Computed properties of LaAgSTe (P21/c)

The starting structure is that of LaCuSTe (P2_1/c), with Cu replaced by Ag.

The geometry is from PBE (VASP, 450 eV cutoff) under symmetry constraints. Single-point runs followed with the hybrid PBE0@PBE (GPAW) and LAK (VASP). Values from the machine-learned potential MACE-MPA-0 follow a separate relaxation.

Computing times, on virtual CPUs of a shared server
Method | k-points | One run
PBE (VASP) | 4×3×3 | not given
LAK (VASP) | 4×3×3 | not given
PBE0@PBE (GPAW) | 2×2×2 | 4.1 min on 6 CPUs
MACE-MPA-0 | n/a | under 1 s on 1 CPU
One run is the wall time to compute the 16-atom cell from scratch, at fixed geometry with those k-points, plus any analysis of its bands, orbitals and charges, which differs between methods.

Spin-orbit coupling is left out of the properties listed below, though the crystal holds Te. The formation energy's elemental references include the S8 molecule.

data_LaAgSTe
_symmetry_space_group_name_H-M 'P21/c'
_symmetry_Int_Tables_number 14
_cell_length_a 6.715
_cell_length_b 7.878
_cell_length_c 7.791
_cell_angle_alpha 90
_cell_angle_beta 95.02
_cell_angle_gamma 90
loop_
_atom_site_label
_atom_site_fract_x
_atom_site_fract_y
_atom_site_fract_z
S1 0.4313 0.2304 0.496
Ag1 0.0654 0.3252 0.0292
Te1 0.138 0.5924 0.289
La1 0.6443 0.4713 0.2753

La has 4 S at 2.95 to 3.02 Å.

At 0 K, MACE-MPA-0 finds no imaginary vibration in a supercell of 32 atoms.

Band gap (eV): PBE gives 0.71, PBE0@PBE gives 2.13, LAK gives 1.10
Formation energy (eV/atom): PBE gives −1.275, MACE-MPA-0 gives −1.289
Volume per atom (Å³): PBE gives 25.66, MACE-MPA-0 gives 25.73
Bulk modulus (GPa): MACE-MPA-0 gives 54
Harmonic-mean electron mass (m_e): PBE gives 0.379
Harmonic-mean hole mass (m_e): PBE gives 0.33

In PBE the gap is direct; the valence edge is mainly Te p and S p.